NaCu3S2 (P-3m1)

This crystal was derived from KCu3S2 (P-3m1) by replacing K by Na.

The geometry is from r2SCAN (VASP, 500 eV cutoff) under symmetry constraints. Single-point runs followed with the hybrid HSE06 (VASP). Values from PBEsol (VASP) and the machine-learned potential PET-OMAD-S follow a separate relaxation.

Computing times, on virtual CPUs of a shared AMD EPYC server
Method | k-points | One run
r2SCAN (VASP) | 6×6×5 | 7.6 min on 1 CPU
PBEsol (VASP) | 6×6×5 | 78 s on 1 CPU
HSE06 (VASP) | 3×3×3 | 4.3 min on 2 CPUs
DSH (VASP) | 3×3×3 | 5.7 min on 2 CPUs
PET-OMAD-S | n/a | under 1 s on 1 CPU
One run is the wall time to compute the 6-atom cell from scratch, at fixed geometry with those k-points, plus any analysis of its bands, orbitals and charges, which differs between methods. One run of DSH (VASP) leaves out the run for its permittivity.

The formation energy's elemental references include the S8 molecule.

data_NaCu3S2
_symmetry_space_group_name_H-M 'P-3m1'
_symmetry_Int_Tables_number 164
_cell_length_a 5.046
_cell_length_b 5.046
_cell_length_c 5.615
_cell_angle_alpha 90
_cell_angle_beta 90
_cell_angle_gamma 120
loop_
_atom_site_label
_atom_site_fract_x
_atom_site_fract_y
_atom_site_fract_z
S1 0.3333 0.6667 0.213
Na1 0 0 0
Cu1 0 0.5 0.5

At 0 K, PBEsol finds no imaginary vibration at the zone centre, though PET-OMAD-S finds it unstable, with imaginary vibration at the zone centre (down to 33i cm⁻¹).

Property | Method and value
Band gap (eV) | r2SCAN gives 1.04, HSE06 gives 1.90, PBEsol gives 0.71
Formation energy (eV/atom) | r2SCAN gives −0.502, PBEsol gives −0.388, PET-OMAD-S gives −0.377
Volume per atom (Å³) | r2SCAN gives 20.63, PBEsol gives 20.05, PET-OMAD-S gives 20.10
Bulk modulus (GPa) | PBEsol gives 25, PET-OMAD-S gives 23
Harmonic-mean electron mass (m_e) | PBEsol gives 0.268
Harmonic-mean hole mass (m_e) | PBEsol gives 0.59

In r2SCAN the gap is indirect; the valence edge is mainly Cu d and S p; the conduction edge is mainly Cu p. HLE16 in the program VASP disagrees on the harmonic-mean electron mass, giving 0.724 m_e. The hybrid DSH in the program VASP disagrees on the band gap, giving 2.72 eV.